Relaxed structures: PtGe

The crystal structure of PtGe was changed from Pnma to zinc blende, NiAs type or wurtzite. The composition was held, and the atoms and the lattice relaxed within each structure's symmetry.

PtGe (P63/mmc), relaxed in PBE (VASP):
{"group": "P6_3/mmc", "cell": {"a": 3.878, "c": 5.418}, "sites": [["Ge", "2c", "1/3", "2/3", 0.25], ["Pt", "2a", 0, 0, 0]]}

PtGe (P63mc), unstable to distortion according to a learned potential, relaxed in PBE (VASP):
{"group": "P6_3mc", "cell": {"a": 3.69, "c": 7.322}, "sites": [["Ge", "2b", "1/3", "2/3", 0.3574], ["Pt", "2b", "1/3", "2/3", 0.0186]]}
